Relaxed structures: CuI

In CuI, a fraction x of the Cu atoms was replaced by Ag. Every composition used one cell of 8 atoms with 4 of these sites, and the atoms and the lattice relaxed.

CuI (F-43m), relaxed in MS2 (GPAW):
{"group": "F-43m", "cell": {"a": 5.988}, "sites": [["Cu", "4d", 0.25, 0.25, 0.75], ["I", "4a", 0, 0, 0]]}

CuI (F-43m), relaxed in vdW-DF (SIESTA):
{"group": "F-43m", "cell": {"a": 6.307}, "sites": [["Cu", "4d", 0.25, 0.25, 0.75], ["I", "4a", 0, 0, 0]]}

Cu3AgI4 (P-43m), relaxed in PBEsol (VASP):
{"group": "P-43m", "cell": {"a": 6.069}, "sites": [["Ag", "1b", 0.5, 0.5, 0.5], ["Cu", "3d", 0, 0, 0.5], ["I", "4e", 0.2378, 0.2378, 0.7622]]}

Cu3AgI4 (P-43m), relaxed in PBE (GPAW):
{"group": "P-43m", "cell": {"a": 6.243}, "sites": [["Ag", "1b", 0.5, 0.5, 0.5], ["Cu", "3d", 0, 0, 0.5], ["I", "4e", 0.2376, 0.2376, 0.7624]]}

Cu3AgI4 (P-43m), relaxed in MS2 (GPAW):
{"group": "P-43m", "cell": {"a": 6.122}, "sites": [["Ag", "1b", 0.5, 0.5, 0.5], ["Cu", "3d", 0, 0, 0.5], ["I", "4e", 0.2374, 0.2374, 0.7626]]}

Cu3AgI4 (P-43m), relaxed in vdW-DF (SIESTA):
{"group": "P-43m", "cell": {"a": 6.436}, "sites": [["Ag", "1b", 0.5, 0.5, 0.5], ["Cu", "3d", 0, 0, 0.5], ["I", "4e", 0.2378, 0.2378, 0.7622]]}

CuAgI2 (P-4m2), relaxed in PBEsol (VASP):
{"group": "P-4m2", "cell": {"a": 4.326, "c": 6.339}, "sites": [["Ag", "1b", 0.5, 0.5, 0], ["Cu", "1d", 0, 0, 0.5], ["I", "2g", 0, 0.5, 0.2758]]}

CuAgI2 (P-4m2), relaxed in PBE (GPAW):
{"group": "P-4m2", "cell": {"a": 4.458, "c": 6.509}, "sites": [["Ag", "1b", 0.5, 0.5, 0], ["Cu", "1d", 0, 0, 0.5], ["I", "2g", 0, 0.5, 0.2763]]}

CuAgI2 (P-4m2), relaxed in vdW-DF (SIESTA):
{"group": "P-4m2", "cell": {"a": 4.582, "c": 6.734}, "sites": [["Ag", "1b", 0.5, 0.5, 0], ["Cu", "1d", 0, 0, 0.5], ["I", "2g", 0, 0.5, 0.2757]]}

CuAg3I4 (P-43m), relaxed in PBEsol (VASP):
{"group": "P-43m", "cell": {"a": 6.318}, "sites": [["Ag", "3c", 0, 0.5, 0.5], ["Cu", "1a", 0, 0, 0], ["I", "4e", 0.2363, 0.2363, 0.2363]]}

CuAg3I4 (P-43m), relaxed in vdW-DF (SIESTA):
{"group": "P-43m", "cell": {"a": 6.696}, "sites": [["Ag", "3c", 0, 0.5, 0.5], ["Cu", "1a", 0, 0, 0], ["I", "4e", 0.2364, 0.2364, 0.2364]]}

AgI (F-43m), relaxed in PBEsol (VASP):
{"group": "F-43m", "cell": {"a": 6.448}, "sites": [["Ag", "4d", 0.25, 0.25, 0.75], ["I", "4a", 0, 0, 0]]}

AgI (F-43m), relaxed in vdW-DF (SIESTA):
{"group": "F-43m", "cell": {"a": 6.829}, "sites": [["Ag", "4d", 0.25, 0.25, 0.75], ["I", "4a", 0, 0, 0]]}
